Crystal record: K2H6SiO6 (R-3)

K2H6SiO6 was built from K2H6PbO6 (R-3) by replacing Pb by Si.

Method
Structure relaxed by r2SCAN in our DFT code. Also run on that structure: the hybrid HSE06 (our DFT code). Relaxed separately: PBEsol (our DFT code).

Computing times, on virtual CPUs of a shared AMD EPYC server
Method | k-points | One run
r2SCAN (our DFT code) | 5×5×5 | 28 s on 1 CPU
PBEsol (our DFT code) | 5×5×5 | 17 s on 1 CPU
mBJ (VASP) | 5×5×5 | not given
TASK (VASP) | 5×5×5 | not given
HSE06 (our DFT code) | 3×3×3 | 23 s on 1 CPU
Hartree-Fock (our DFT code) | 3×3×3 | 47 s on 1 CPU
RPA@r2SCAN (VASP) | n/a | not given
HSE06+BSE (VASP) | 5×5×5 | not given
One run is the wall time to compute the 15-atom cell from scratch, at fixed geometry with those k-points, plus any analysis of its bands, orbitals and charges, which differs between methods. The time of a method with +BSE in its name includes its semilocal bands and screening, but not the run whose gap it borrows. The RPA's time for a cell covers about twenty starts of its program, on the primitive cell and several k-meshes, which count as one run.

Structure
data_K2H6SiO6
_symmetry_space_group_name_H-M 'R-3'
_symmetry_Int_Tables_number 148
_cell_length_a 6.311
_cell_length_b 6.311
_cell_length_c 12.163
_cell_angle_alpha 90
_cell_angle_beta 90
_cell_angle_gamma 120
loop_
_atom_site_label
_atom_site_fract_x
_atom_site_fract_y
_atom_site_fract_z
H1 0.2219 0.3023 0.1294
O1 0.0806 0.265 0.0844
K1 0 0 0.29
Si1 0 0 0

Si has 6 O at 1.80 Å.

Properties
Property | r2SCAN | HSE06 | PBEsol
Band gap (eV) | 5.76 | 6.96 | 5.07
Formation energy (eV/atom) | −1.636 | n/a | −1.613
Volume per atom (Å³) | 9.32 | n/a | 9.04
Mean static permittivity | 5.9 | n/a | 6.5
Bulk modulus (GPa) | n/a | n/a | 42
Harmonic-mean electron mass (m_e) | 0.458 | n/a | 0.434

In r2SCAN the gap is nearly direct; the valence edge is mainly O p; the conduction edge is mainly K s and O s. Hartree-Fock typically makes a semiconductor's gap 5.9 eV too wide. Hartree-Fock in our DFT code disagrees on the band gap, giving 15.89 eV. The machine-learned potential MACE-MPA-0 disagrees on the volume per atom, giving 10.19 Å³. Excitons were added by the Bethe-Salpeter equation (HSE06+BSE, in VASP), on r2SCAN bands moved rigidly to the gap of HSE06. In tests, such excitons' binding energies lay 10 to 90% above those of published calculations. The ions are held still. In a polar crystal their screening weakens the real binding, at times severalfold if it is well under 1 eV. The equation's k-mesh and limited bands can put its refractive index 5% off, or 10% near the absorption edge. HSE06's gap is often 1 to 3 eV too narrow in a wide-gap crystal, and about 1 eV in a thin film, which puts the excitons too low by as much, and an index up to 15% too high. In HSE06+BSE, the lowest direct exciton's binding energy is 1.16 eV, the lowest bright exciton's energy is 5.98 eV and the mean refractive index at 589 nm is 1.62. The binding energy counts from the smallest direct gap, and that exciton is dark or weak.

Stability
At 0 K, r2SCAN finds no imaginary vibration at the zone centre. The RPA's numerical error is about 5 meV per atom in a crystal with a clear gap and 15 in one without, or at times three times that, so it doesn't resolve smaller differences. In RPA@r2SCAN (VASP), at the r2SCAN geometry, this crystal's formation energy from the elements is −1.643 eV/atom.